TiNbWN3 (Amm2)

TiNbWN3 was built from TiVWN3 (Amm2; itself made from WN by substitution) by replacing V by Nb.

The geometry is from PBE (VASP, 520 eV cutoff) under symmetry constraints. Values from the machine-learned potential PET-OMat-S follow a separate relaxation.

Computing times, on virtual CPUs of a shared server
Method | k-points | One run
PBE (VASP) | 12×13×12 | 4.7 min on 1 CPU
PET-OMat-S | n/a | under 1 s on 1 CPU
One run is the wall time to compute the 6-atom cell from scratch, at fixed geometry with those k-points, plus any analysis of its bands, orbitals and charges, which differs between methods.

The density of states is a broadened average over interpolated bands, and can be 20% or more from the value at the Fermi level itself.

Method | Formation energy (eV/atom) | Volume per atom (Å³) | Bulk modulus (GPa) | Density of states at E_F (states/eV per atom)
PBE | −1.042 | 10.33 | n/a | 0.16
PET-OMat-S | −1.059 | 10.41 | 314 | n/a

It has no band gap in PBE, and the states at the Fermi level are mainly Ti d and Nb d.

At 0 K, PET-OMat-S finds no imaginary vibration in a supercell of 24 atoms.

The crystal is orthorhombic (Amm2). Its primitive cell in POSCAR format:
TiNbWN3
1.0
0 -2.9122 0
2.827 0 0
0 1.4561 7.5265
N Ti Nb W
3 1 1 1
Direct
0.1147 0 0.2295
0.7757 0 0.5514
0.442 0 0.884
0.3318 0.5 0.6637
0.9992 0.5 0.9984
0.6699 0.5 0.3398